Relaxed structures: SnSiO4

In SnSiO4, a fraction x of the Sn atoms was replaced by Hf. Every composition used one cell of 12 atoms with 2 of these sites, and the atoms and the lattice relaxed.

HfSnSi2O8 (Imm2), unstable to distortion according to a learned potential, relaxed in PBEsol (VASP):
{"group": "Imm2", "cell": {"a": 6.348, "b": 6.413, "c": 5.946}, "sites": [["Hf", "2b", 0, 0.5, 0.255], ["O", "4c", 0.1858, 0.5, 0.9703], ["O", "4c", 0.1932, 0.5, 0.5317], ["O", "4d", 0, 0.1887, 0.2154], ["O", "4d", 0, 0.1915, 0.7769], ["Si", "2a", 0, 0, 0.0046], ["Si", "2b", 0, 0.5, 0.7551], ["Sn", "2a", 0, 0, 0.4965]]}
